Relaxed structures: SiO2

In SiO2, every Si atom was replaced by C, Ti, Ge or Sn. Each began in the structure of SiO2, and the atoms and the lattice relaxed within its symmetry.

SiO2 (Fd-3m), unstable to distortion according to a learned potential, relaxed in LDA (GPAW):
{"group": "Fd-3m", "origin": 2, "cell": {"a": 7.426}, "sites": [["O", "16c", 0, 0, 0], ["Si", "8a", 0.125, 0.125, 0.125]]}

CO2 (Fd-3m), unstable to distortion according to a learned potential, relaxed in LDA (GPAW):
{"group": "Fd-3m", "origin": 2, "cell": {"a": 6.27}, "sites": [["C", "8a", 0.125, 0.125, 0.125], ["O", "16c", 0, 0, 0]]}

TiO2 (Fd-3m), relaxed in LDA (GPAW):
{"group": "Fd-3m", "origin": 2, "cell": {"a": 8.28}, "sites": [["O", "16c", 0, 0, 0], ["Ti", "8a", 0.125, 0.125, 0.125]]}

SnO2 (Fd-3m), unstable to distortion according to a learned potential, relaxed in LDA (GPAW):
{"group": "Fd-3m", "origin": 2, "cell": {"a": 8.731}, "sites": [["O", "16c", 0, 0, 0], ["Sn", "8a", 0.125, 0.125, 0.125]]}
